Computed properties of LiZnSO4F (C2/c)

LiZnSO4F was derived from NaZnSO4F (C2/c) by replacing Na by Li.

Method
Structure relaxed by HSE06 in our DFT code. Also run on that structure: G0W0@r2SCAN (VASP). Relaxed separately: r2SCAN (our DFT code).

Computing times, on virtual CPUs of a shared AMD EPYC server
Method | k-points | One run
HSE06 (our DFT code) | 4×4×3 | 51 s on 2 CPUs
r2SCAN (our DFT code) | 5×5×4 | 50 s on 1 CPU
r2SCAN+D3(BJ)-ATM (our DFT code) | 5×5×4 | 37 s on 1 CPU
G0W0@r2SCAN (VASP) | 3×3×2 | not given
evGW@r2SCAN (VASP) | 2×2×2 | not given
One run is the wall time to compute the 16-atom cell from scratch, at fixed geometry with those k-points, plus any analysis of its bands, orbitals and charges, which differs between methods. Semilocal runs correct the energies, forces and stresses of HSE06 (our DFT code) for a coarse k-mesh, and a single run's time leaves them out.

A machine-learned potential finds that this structure, once disturbed, distorts and gains at least 10 meV per atom. The G0W0@r2SCAN gap is rough, as its basis and k-mesh aren't fully converged. The formation energy's elemental references include the S8 molecule.

Structure
The crystal is monoclinic (C2/c). Its primitive cell in extended XYZ format, in Å:
16
Lattice="3.6185 -3.9984 -0.0558 3.6185 3.9984 -0.0558 -3.2077 0 6.4631" pbc="T T T"
O 3.62 -2.002 0.655
O 0.409 2.002 5.696
O 2.013 -2.002 2.465
O 2.017 2.002 3.887
O 3.689 -0.253 2.329
O 0.34 0.253 4.023
O 1.944 -0.253 0.791
O 2.085 0.253 5.56
F 1.213 -3.188 4.792
F 2.817 3.188 1.56
Li 1.213 -1.394 4.792
Li 2.817 1.394 1.56
S 1.213 1.17 4.792
S 2.817 -1.17 1.56
Zn -1.604 0 3.232
Zn 0 0 0

Properties
Property | Method and value
Band gap (eV) | HSE06 gives 6.58, G0W0@r2SCAN gives 7.90, r2SCAN gives 5.49
Formation energy (eV/atom) | HSE06 gives −1.888, r2SCAN gives −1.959
Volume per atom (Å³) | HSE06 gives 11.60, r2SCAN gives 11.00
Harmonic-mean electron mass (m_e) | r2SCAN gives 0.530

In HSE06 the gap is direct. evGW@r2SCAN tends to overestimate gaps. The self-consistent evGW@r2SCAN in the program VASP gives a band gap of 8.98 eV.

Stability
At 0 K, HSE06 finds it unstable, with imaginary vibration at the zone centre (down to 152i cm⁻¹).